Relaxed structures: Zr5Ti4Ir4

Films of Zr5Ti4Ir4 with (110) faces were cut to different thicknesses. Each has the bulk's composition, and bare surfaces. Indices refer to the conventional cell of the ordered crystal (I4/m). The in-plane lattice was held at the bulk's, and all atoms relaxed.

Zr5Ti4Ir4 (I4/m), relaxed in PBEsol:
{"group": "I4/m", "cell": {"a": 10.559, "c": 4.264}, "sites": [["Ir", "8h", 0.0791, 0.2599, 0], ["Ti", "8h", 0.0806, 0.397, 0.5], ["Zr", "2a", 0, 0, 0], ["Zr", "8h", 0.1292, 0.8079, 0.5]]}

The (110) surface of Zr5Ti4Ir4 (I4/m), 7.5 Å film, relaxed in r2SCAN:
13
Lattice="4.3103 0 0 -2.1552 7.5272 0 0 0 20.1316" pbc="T T F"
Ti 0 2.144 6.7
Ir 2.155 1.179 7.591
Zr 2.155 6.859 7.708
Ti 2.155 3.747 7.757
Ir 0 4.838 8.527
Zr 0 2.407 9.686
Zr 2.155 0 10.066
Zr 2.155 5.121 10.445
Ir 2.155 2.689 11.605
Zr 0 0.668 12.424
Ti 0 3.78 12.375
Ir 0 6.348 12.541
Ti 2.155 5.383 13.432

The (110) surface of Zr5Ti4Ir4 (I4/m), 7.5 Å film, relaxed in PBEsol:
13
Lattice="4.2635 0 0 -2.1317 7.4666 0 0 0 20.1316" pbc="T T F"
Ti 0 2.259 6.767
Ir 2.132 1.194 7.612
Zr 2.132 6.856 7.712
Ti 2.132 3.808 7.895
Ir 0 5.105 8.365
Zr 0 2.387 9.636
Zr 2.132 0 10.066
Zr 2.132 5.08 10.496
Ir 2.132 2.361 11.767
Ti 0 3.659 12.237
Zr 0 0.611 12.42
Ir 0 6.273 12.52
Ti 2.132 5.207 13.365

The (110) surface of Zr5Ti4Ir4 (I4/m), 14.9 Å film, relaxed in r2SCAN:
26
Lattice="4.3103 0 0 -2.1552 7.5272 0 0 0 27.5985" pbc="T T F"
Ti 0 2.081 6.641
Ir 2.155 1.116 7.531
Zr 2.155 6.775 7.653
Ti 2.155 3.665 7.901
Ir 0 4.952 8.47
Zr 0 2.346 9.617
Zr 0 7.432 10.025
Zr 2.155 5.067 10.487
Ir 2.155 2.539 11.382
Zr 0 0.462 12.443
Ti 0 3.599 12.435
Ir 0 6.15 12.603
Ti 2.155 5.15 13.658
Ti 2.155 2.378 13.94
Ir 0 1.377 14.995
Ti 0 3.928 15.164
Zr 0 7.065 15.155
Ir 2.155 4.989 16.217
Zr 2.155 2.46 17.111
Zr 0 0.095 17.574
Zr 0 5.181 17.982
Ir 0 2.576 19.128
Ti 2.155 3.862 19.698
Zr 2.155 0.753 19.945
Ir 2.155 6.411 20.068
Ti 0 5.447 20.958

The (110) surface of Zr5Ti4Ir4 (I4/m), 14.9 Å film, relaxed in PBEsol:
26
Lattice="4.2635 0 0 -2.1317 7.4666 0 0 0 27.5985" pbc="T T F"
Ti 0 2.145 6.703
Ir 2.132 1.163 7.603
Zr 2.132 6.807 7.745
Ti 2.132 3.722 7.922
Ir 0 4.986 8.545
Zr 0 2.354 9.624
Zr 0 7.402 10.075
Zr 2.132 5.041 10.527
Ir 2.132 2.518 11.422
Ti 0 3.557 12.439
Zr 0 0.468 12.451
Ir 0 6.113 12.616
Ti 2.132 5.105 13.637
Ti 2.132 2.362 13.962
Ir 0 1.354 14.983
Zr 0 6.999 15.147
Ti 0 3.909 15.159
Ir 2.132 4.949 16.177
Zr 2.132 2.426 17.072
Zr 0 0.065 17.523
Zr 0 5.113 17.974
Ir 0 2.481 19.054
Ti 2.132 3.745 19.676
Zr 2.132 0.66 19.853
Ir 2.132 6.304 19.996
Ti 0 5.321 20.896

The (110) surface of Zr5Ti4Ir4 (I4/m), 22.4 Å film, relaxed in r2SCAN:
39
Lattice="4.3103 0 0 -2.1552 7.5272 0 0 0 35.0654" pbc="T T F"
Ti 0 2.124 6.614
Ir 2.155 1.152 7.502
Zr 2.155 6.814 7.622
Ti 2.155 3.702 7.88
Ir 0 5.004 8.431
Zr 0 2.376 9.587
Zr 0 7.472 10.003
Zr 2.155 5.107 10.456
Ir 2.155 2.583 11.351
Zr 0 0.498 12.434
Ti 0 3.631 12.406
Ir 0 6.187 12.577
Ti 2.155 5.176 13.615
Ti 2.155 2.413 13.913
Ir 0 1.393 14.975
Ti 0 3.946 15.15
Zr 0 7.089 15.125
Ir 2.155 4.992 16.177
Zr 2.155 2.437 17.057
Zr 0 0 17.533
Zr 0 5.09 18.009
Ir 0 2.536 18.888
Zr 2.155 0.438 19.94
Ti 2.155 3.581 19.916
Ir 2.155 6.134 20.09
Ti 0 5.114 21.153
Ti 0 2.351 21.451
Ir 2.155 1.341 22.488
Zr 2.155 7.03 22.632
Ti 2.155 3.896 22.66
Ir 0 4.944 23.715
Zr 0 2.42 24.609
Zr 2.155 0.055 25.062
Zr 2.155 5.152 25.478
Ir 2.155 2.523 26.635
Ti 0 3.826 27.185
Zr 0 0.714 27.443
Ir 0 6.375 27.563
Ti 2.155 5.403 28.451

The (110) surface of Zr5Ti4Ir4 (I4/m), 22.4 Å film, relaxed in PBEsol:
39
Lattice="4.2635 0 0 -2.1317 7.4666 0 0 0 35.0654" pbc="T T F"
Ti 0 2.16 6.707
Ir 2.132 1.169 7.603
Zr 2.132 6.817 7.741
Ti 2.132 3.729 7.927
Ir 0 5.008 8.528
Zr 0 2.361 9.625
Zr 0 7.418 10.083
Zr 2.132 5.059 10.52
Ir 2.132 2.541 11.417
Ti 0 3.576 12.436
Zr 0 0.486 12.471
Ir 0 6.133 12.62
Ti 2.132 5.122 13.624
Ti 2.132 2.381 13.957
Ir 0 1.372 15
Ti 0 3.922 15.167
Zr 0 7.017 15.154
Ir 2.132 4.952 16.185
Zr 2.132 2.41 17.056
Zr 0 0 17.533
Zr 0 5.057 18.01
Ir 0 2.515 18.88
Zr 2.132 0.45 19.912
Ti 2.132 3.544 19.899
Ir 2.132 6.094 20.065
Ti 0 5.085 21.108
Ti 0 2.344 21.442
Ir 2.132 1.334 22.445
Ti 2.132 3.891 22.629
Zr 2.132 6.98 22.594
Ir 0 4.925 23.649
Zr 0 2.408 24.546
Zr 2.132 0.049 24.982
Zr 2.132 5.106 25.44
Ir 2.132 2.459 26.537
Ti 0 3.737 27.138
Zr 0 0.65 27.325
Ir 0 6.297 27.463
Ti 2.132 5.306 28.358
